Relaxed structures: SrCuP

One point defect at a time was put into SrCuP: P vacancy; Cu-on-P antisite; Cu vacancy. The perfect cell has 24 atoms. Its lattice was held, and the atoms relaxed.

A neutral P vacancy in SrCuP (P63/mmc), 24-atom cell, relaxed in PBEsol (GPAW):
{"group": "P-6m2", "cell": {"a": 8.15, "c": 8.44}, "sites": [["Cu", "1a", 0, 0, 0], ["Cu", "1d", "1/3", "2/3", 0.5], ["Cu", "3j", 0.0024, 0.5012, 0], ["Cu", "3k", 0.3681, 0.184, 0.5], ["P", "1c", "1/3", "2/3", 0], ["P", "3j", 0.3313, 0.1656, 0], ["P", "3k", 0.0056, 0.5028, 0.5], ["Sr", "2i", "2/3", "1/3", 0.2377], ["Sr", "6n", 0.166, 0.3319, 0.2508]]}

A neutral Cu vacancy in SrCuP (P63/mmc), 24-atom cell, relaxed in r2SCAN (VASP):
{"group": "P-6m2", "cell": {"a": 8.213, "c": 8.516}, "sites": [["Cu", "1d", "1/3", "2/3", 0.5], ["Cu", "3j", 0.5016, 0.0032, 0], ["Cu", "3k", 0.3332, 0.1666, 0.5], ["P", "1b", 0, 0, 0.5], ["P", "1c", "1/3", "2/3", 0], ["P", "3j", 0.3427, 0.1713, 0], ["P", "3k", 0.0021, 0.5011, 0.5], ["Sr", "2i", "2/3", "1/3", 0.25], ["Sr", "6n", 0.1629, 0.3259, 0.2416]]}

A neutral Cu vacancy in SrCuP (P63/mmc), 24-atom cell, relaxed in PBEsol (GPAW):
{"group": "P-6m2", "cell": {"a": 8.15, "c": 8.44}, "sites": [["Cu", "1d", "1/3", "2/3", 0.5], ["Cu", "3j", 0.5012, 0.0024, 0], ["Cu", "3k", 0.3332, 0.1666, 0.5], ["P", "1b", 0, 0, 0.5], ["P", "1c", "1/3", "2/3", 0], ["P", "3j", 0.3408, 0.1704, 0], ["P", "3k", 0.0021, 0.501, 0.5], ["Sr", "2i", "2/3", "1/3", 0.2496], ["Sr", "6n", 0.163, 0.326, 0.2419]]}
